Relaxed structures: NaBa3RuO6

In NaBa3RuO6, one Ru atom in 4 was replaced by Fe or Co. All runs used one cell of 44 atoms, in which the atoms and the lattice relaxed.

NaBa3RuO6 (R-3c), spin-polarized, not the ground state, relaxed in HSE06:
{"group": "R-3c", "cell": {"a": 10.11, "c": 11.871}, "sites": [["Ba", "18e", 0, 0.3565, 0.75], ["Na", "6a", 0, 0, 0.25], ["O", "36f", 0.0176, 0.1661, 0.9029], ["Ru", "6b", 0, 0, 0]]}

Fe substituting for Ru in NaBa3RuO6 (R-3c), 1 in 4, spin-polarized, not the ground state, relaxed in HSE06:
{"group": "R-3", "cell": {"a": 10.077, "c": 23.693}, "sites": [["Ba", "18f", 0, 0.6439, 0.8754], ["Ba", "18f", 0.0028, 0.3593, 0.6251], ["Fe", "3a", 0, 0, 0], ["Na", "6c", 0, 0, 0.1235], ["Na", "6c", 0, 0, 0.3747], ["O", "18f", 0.0147, 0.1596, 0.0468], ["O", "18f", 0.0167, 0.8506, 0.2983], ["O", "18f", 0.017, 0.8508, 0.7991], ["O", "18f", 0.0193, 0.1673, 0.5486], ["Ru", "3b", 0, 0, 0.5], ["Ru", "6c", 0, 0, 0.2496]]}

Fe substituting for Ru in NaBa3RuO6 (R-3c), 1 in 4, spin-polarized, not the ground state, relaxed in PBEsol:
{"group": "R-3", "cell": {"a": 9.993, "c": 23.589}, "sites": [["Ba", "18f", 0.0002, 0.3563, 0.1245], ["Ba", "18f", 0.003, 0.3599, 0.6251], ["Fe", "3a", 0, 0, 0], ["Na", "6c", 0, 0, 0.1235], ["Na", "6c", 0, 0, 0.3747], ["O", "18f", 0.0148, 0.1608, 0.047], ["O", "18f", 0.0167, 0.8487, 0.2989], ["O", "18f", 0.017, 0.849, 0.7997], ["O", "18f", 0.0189, 0.169, 0.5491], ["Ru", "3b", 0, 0, 0.5], ["Ru", "6c", 0, 0, 0.2496]]}

Fe substituting for Ru in NaBa3RuO6 (R-3c), 1 in 4, spin-polarized, not the ground state, relaxed in r2SCAN:
{"group": "R-3", "cell": {"a": 10.11, "c": 23.673}, "sites": [["Ba", "18f", 0.0003, 0.3558, 0.1244], ["Ba", "18f", 0.003, 0.3594, 0.6251], ["Fe", "3a", 0, 0, 0], ["Na", "6c", 0, 0, 0.1235], ["Na", "6c", 0, 0, 0.3747], ["O", "18f", 0.0143, 0.1593, 0.047], ["O", "18f", 0.0166, 0.8501, 0.2989], ["O", "18f", 0.0168, 0.8503, 0.7997], ["O", "18f", 0.0186, 0.1675, 0.5492], ["Ru", "3b", 0, 0, 0.5], ["Ru", "6c", 0, 0, 0.2496]]}

Fe substituting for Ru in NaBa3RuO6 (R-3c), 1 in 4, spin-polarized, not the ground state, relaxed in r2SCAN+rVV10:
{"group": "R-3", "cell": {"a": 10.068, "c": 23.54}, "sites": [["Ba", "18f", 0.0005, 0.3557, 0.1243], ["Ba", "18f", 0.0028, 0.3594, 0.625], ["Fe", "3a", 0, 0, 0], ["Na", "6c", 0, 0, 0.1235], ["Na", "6c", 0, 0, 0.3747], ["O", "18f", 0.0144, 0.1595, 0.0473], ["O", "18f", 0.0166, 0.8498, 0.2992], ["O", "18f", 0.0168, 0.8501, 0.8], ["O", "18f", 0.0184, 0.1677, 0.5494], ["Ru", "3b", 0, 0, 0.5], ["Ru", "6c", 0, 0, 0.2495]]}

Co substituting for Ru in NaBa3RuO6 (R-3c), 1 in 4, spin-polarized, not the ground state, relaxed in HSE06:
{"group": "R-3", "cell": {"a": 10.073, "c": 23.688}, "sites": [["Ba", "18f", 0.0001, 0.6438, 0.8754], ["Ba", "18f", 0.0033, 0.3598, 0.625], ["Co", "3a", 0, 0, 0], ["Na", "6c", 0, 0, 0.1229], ["Na", "6c", 0, 0, 0.3746], ["O", "18f", 0.0147, 0.1598, 0.0467], ["O", "18f", 0.0167, 0.8505, 0.2982], ["O", "18f", 0.017, 0.8508, 0.7992], ["O", "18f", 0.0195, 0.1674, 0.5486], ["Ru", "3b", 0, 0, 0.5], ["Ru", "6c", 0, 0, 0.2495]]}

Co substituting for Ru in NaBa3RuO6 (R-3c), 1 in 4, spin-polarized, not the ground state, relaxed in PBEsol:
{"group": "R-3", "cell": {"a": 9.985, "c": 23.587}, "sites": [["Ba", "18f", 0.0002, 0.3553, 0.124], ["Ba", "18f", 0.0059, 0.3625, 0.6251], ["Co", "3a", 0, 0, 0], ["Na", "6c", 0, 0, 0.1225], ["Na", "6c", 0, 0, 0.3745], ["O", "18f", 0.0149, 0.1628, 0.0477], ["O", "18f", 0.0171, 0.8495, 0.2987], ["O", "18f", 0.0173, 0.8495, 0.7994], ["O", "18f", 0.0183, 0.1681, 0.5489], ["Ru", "3b", 0, 0, 0.5], ["Ru", "6c", 0, 0, 0.2496]]}

Co substituting for Ru in NaBa3RuO6 (R-3c), 1 in 4, spin-polarized, not the ground state, relaxed in r2SCAN:
{"group": "R-3", "cell": {"a": 10.101, "c": 23.671}, "sites": [["Ba", "18f", 0.0003, 0.356, 0.1244], ["Ba", "18f", 0.0035, 0.36, 0.625], ["Co", "3a", 0, 0, 0], ["Na", "6c", 0, 0, 0.123], ["Na", "6c", 0, 0, 0.3746], ["O", "18f", 0.0146, 0.1598, 0.047], ["O", "18f", 0.0167, 0.85, 0.2989], ["O", "18f", 0.0168, 0.8502, 0.7998], ["O", "18f", 0.0188, 0.1677, 0.5492], ["Ru", "3b", 0, 0, 0.5], ["Ru", "6c", 0, 0, 0.2495]]}

Co substituting for Ru in NaBa3RuO6 (R-3c), 1 in 4, spin-polarized, not the ground state, relaxed in r2SCAN+rVV10:
{"group": "R-3", "cell": {"a": 10.062, "c": 23.543}, "sites": [["Ba", "18f", 0.0005, 0.3558, 0.1243], ["Ba", "18f", 0.0034, 0.36, 0.6249], ["Co", "3a", 0, 0, 0], ["Na", "6c", 0, 0, 0.1231], ["Na", "6c", 0, 0, 0.3746], ["O", "18f", 0.0146, 0.16, 0.0472], ["O", "18f", 0.0167, 0.8498, 0.2991], ["O", "18f", 0.0168, 0.8501, 0.8001], ["O", "18f", 0.0184, 0.1677, 0.5494], ["Ru", "3b", 0, 0, 0.5], ["Ru", "6c", 0, 0, 0.2495]]}
